Relaxed structures: Pb3Zn3Sb2WO14

In Pb3Zn3Sb2WO14, every Zn atom was replaced by Mg, Cu, Cd or Hg. Each began in the structure of Pb3Zn3Sb2WO14, and the atoms and the lattice relaxed within its symmetry.

Pb3Zn3Sb2WO14 (P321), relaxed in PBE (GPAW):
{"group": "P321", "cell": {"a": 8.937, "c": 5.313}, "sites": [["O", "2d", "1/3", "2/3", 0.8156], ["O", "6g", 0.0858, 0.8828, 0.788], ["O", "6g", 0.1859, 0.4452, 0.3201], ["Pb", "3e", 0, 0.6219, 0], ["Sb", "2d", "1/3", "2/3", 0.4627], ["W", "1a", 0, 0, 0], ["Zn", "3f", 0, 0.2402, 0.5]]}

Pb3Cd3Sb2WO14 (P321), held on the lattice of Pb3Zn3Sb2WO14, relaxed in PBE (GPAW):
{"group": "P321", "cell": {"a": 8.938, "c": 5.313}, "sites": [["Cd", "3f", 0, 0.2398, 0.5], ["O", "2d", "1/3", "2/3", 0.7736], ["O", "6g", 0.0529, 0.8586, 0.7834], ["O", "6g", 0.1662, 0.4602, 0.2644], ["Pb", "3e", 0, 0.6097, 0], ["Sb", "2d", "1/3", "2/3", 0.4216], ["W", "1a", 0, 0, 0]]}
